Computed properties of FeNiSi (Cmcm)

FeNiSi was derived from Fe2Si (I4/mmm) by replacing 50% of the Fe by Ni in an ordered pattern.

Method
Structure relaxed by PBEsol in a DFT program. Also run on that structure: r2SCAN. Relaxed separately: the machine-learned potential PET-OMat-S.

Computing times, on virtual CPUs of a shared Intel Xeon (Granite Rapids) server
Method | k-points | One run
PBEsol | 10×11×11 | 2 min on 4 CPUs
r2SCAN | 10×11×11 | 1.8 min on 4 CPUs
PET-OMat-S | n/a | under 1 s on 1 CPU
One run is the wall time to compute the 6-atom cell from scratch, at fixed geometry with those k-points, plus any analysis of its bands, orbitals and charges, which differs between methods.

The density of states is a broadened average over interpolated bands, and can be 20% or more from the value at the Fermi level itself. Bulk FeNiSi was computed with parallel spins. At its relaxed geometry under PBEsol, the lower of two antiparallel starts ends about 50 meV per magnetic atom lower, so the moment, gap and stability given are not the ground state's.

Structure
The crystal is orthorhombic (Cmcm). Its primitive cell in fractional coordinates:
a, b, c = 3.898, 3.893, 4.649 Å; α, β, γ = 114.76°, 90°, 90°
Si 0 0.9998 0.9996
Si 0.5 0.5002 0.0004
Fe 0 0.6613 0.3227
Fe 0.5 0.8387 0.6773
Ni 0.5 0.1517 0.3034
Ni 0 0.3483 0.6966

Properties
Property | Method and value
Formation energy (eV/atom) | PBEsol gives −0.356, PET-OMat-S gives −0.292
Spin moment per atom (μB) | PBEsol gives 0.60, r2SCAN gives 0.76
Volume per atom (Å³) | PBEsol gives 10.68, PET-OMat-S gives 11.04
Bulk modulus (GPa) | PET-OMat-S gives 185
Density of states within 0.4 eV of E_F (states/eV per atom) | PBEsol gives 0.83, r2SCAN gives 0.57

It has no band gap in PBEsol, and the states at the Fermi level are mainly Fe d and Ni d.

Experiment
A sample of this composition has been made, with a cell that fits Pnma (Landrum et al., 1998).

Stability
At 0 K, PET-OMat-S finds no imaginary vibration in a supercell of 48 atoms. Its PBEsol energy of mixing from Fe2Si and Ni2Si in the I4/mmm structure is +79 meV/atom.